Computed properties of V3InC2 (P63/mmc)

V3InC2 was modelled from V3AlC2 (P63/mmc) by replacing Al by In.

Method
r2SCAN: meta-GGA DFT, gave the structure
HSE06: hybrid DFT, relaxed for itself

Computing times, on virtual CPUs of a shared AMD EPYC server
Method | k-points | One run
r2SCAN | 12×12×2 | 42 s on 1 CPU
r2SCAN+rVV10 | 12×12×2 | 24 s on 1 CPU
HSE06 | 11×11×2 | 28 s on 6 CPUs
One run is the wall time to compute the 12-atom cell from scratch, at fixed geometry with those k-points, plus any analysis of its bands, orbitals and charges, which differs between methods.

The formation energy's elemental references include diamond-cubic C. The resistivity is only the part that phonons cause in a perfect, ordered crystal, by the Boltzmann equation with harmonic phonons and no thermal expansion. In tests, half of 74 compounds measured 1.1 to 2 times r2SCAN's value, or 1.2 to 2.1 times PBEsol's, in part from their defects. A quarter measured more, carbides often several times as much, and a few about a third less than was computed. The mean over directions is the inverse of the mean conductivity, and is near a polycrystal's value. HSE06 tends to make a metal's bands too wide and its moments too large, so a GGA is often nearer to measurement.

Structure
The crystal is hexagonal (P63/mmc). Its primitive cell in POSCAR format:
V3InC2
1.0
2.9769 0 0
-1.4885 2.5781 0
0 0 18.3843
C In V
4 2 6
Direct
0.3333 0.6667 0.567
0.6667 0.3333 0.433
0.6667 0.3333 0.067
0.3333 0.6667 0.933
0 0 0.25
0 0 0.75
0 0 0
0 0 0.5
0.3333 0.6667 0.1217
0.6667 0.3333 0.8783
0.6667 0.3333 0.6217
0.3333 0.6667 0.3783

Properties
Formation energy (eV/atom): r2SCAN gives −0.543, HSE06 gives −0.538
Volume per atom (Å³): r2SCAN gives 11.76, HSE06 gives 11.51
Resistivity from phonons at 300 K (mean over directions), in μΩ cm: r2SCAN gives 30.1
Bulk modulus (GPa): HSE06 gives 209

It has no band gap in r2SCAN, and the states at the Fermi level are mainly V d. It has none in HSE06 either.

Stability
At 0 K, r2SCAN finds no imaginary vibration in a supercell of 600 atoms.